Relaxed structures: Ti3Ni3Al2

A uniaxial stress strained Ti3Ni3Al2 along [001]. Positive strain is tensile. Indices refer to the conventional cell of the ordered crystal (Pm). The atoms and the rest of the lattice relaxed, so that the only stress is the imposed one.

Ti3Ni3Al2 (Pm), -2% uniaxial strain along [001], relaxed in PBEsol:
{"group": "Pm", "cell": {"a": 5.092, "b": 4.196, "c": 5.192, "beta": 108.36}, "sites": [["Al", "1a", 0.3682, 0, 0.6291], ["Al", "1b", 0.6476, 0.5, 0.399], ["Ni", "1a", 0.8644, 0, 0.6402], ["Ni", "1b", 0.1431, 0.5, 0.3344], ["Ni", "1b", 0.6251, 0.5, 0.8917], ["Ti", "1a", 0.3647, 0, 0.1298], ["Ti", "1a", 0.8679, 0, 0.1381], ["Ti", "1b", 0.119, 0.5, 0.8378]]}

Ti3Ni3Al2 (Pm), -1% uniaxial strain along [001], relaxed in PBEsol:
{"group": "Pm", "cell": {"a": 5.073, "b": 4.182, "c": 5.248, "beta": 108.22}, "sites": [["Al", "1a", 0.3694, 0, 0.629], ["Al", "1b", 0.6475, 0.5, 0.4006], ["Ni", "1a", 0.8668, 0, 0.6385], ["Ni", "1b", 0.1412, 0.5, 0.3351], ["Ni", "1b", 0.6248, 0.5, 0.8924], ["Ti", "1a", 0.3643, 0, 0.1295], ["Ti", "1a", 0.8671, 0, 0.1363], ["Ti", "1b", 0.1188, 0.5, 0.8386]]}

Ti3Ni3Al2 (Pm), +1% uniaxial strain along [001], relaxed in PBEsol:
{"group": "Pm", "cell": {"a": 5.048, "b": 4.156, "c": 5.354, "beta": 108.19}, "sites": [["Al", "1a", 0.3715, 0, 0.629], ["Al", "1b", 0.6479, 0.5, 0.4033], ["Ni", "1a", 0.8703, 0, 0.6356], ["Ni", "1b", 0.1389, 0.5, 0.3366], ["Ni", "1b", 0.6237, 0.5, 0.893], ["Ti", "1a", 0.3635, 0, 0.1292], ["Ti", "1a", 0.8658, 0, 0.1335], ["Ti", "1b", 0.1185, 0.5, 0.8398]]}

Ti3Ni3Al2 (Pm), +2% uniaxial strain along [001], relaxed in PBEsol:
{"group": "Pm", "cell": {"a": 5.035, "b": 4.142, "c": 5.407, "beta": 108.08}, "sites": [["Al", "1a", 0.3734, 0, 0.6295], ["Al", "1b", 0.6477, 0.5, 0.4048], ["Ni", "1a", 0.8726, 0, 0.6331], ["Ni", "1b", 0.1375, 0.5, 0.3383], ["Ni", "1b", 0.6229, 0.5, 0.8934], ["Ti", "1a", 0.363, 0, 0.1292], ["Ti", "1a", 0.8649, 0, 0.1317], ["Ti", "1b", 0.1181, 0.5, 0.8401]]}

Ti3Ni3Al2 (Pm), +2% uniaxial strain along [001], other dimensions held, relaxed in PBEsol:
{"group": "Pm", "cell": {"a": 5.07, "b": 4.17, "c": 5.407, "beta": 108.56}, "sites": [["Al", "1a", 0.3704, 0, 0.629], ["Al", "1b", 0.6492, 0.5, 0.4032], ["Ni", "1a", 0.8699, 0, 0.6369], ["Ni", "1b", 0.1398, 0.5, 0.3338], ["Ni", "1b", 0.6233, 0.5, 0.8939], ["Ti", "1a", 0.3634, 0, 0.1296], ["Ti", "1a", 0.8658, 0, 0.1337], ["Ti", "1b", 0.1181, 0.5, 0.8399]]}
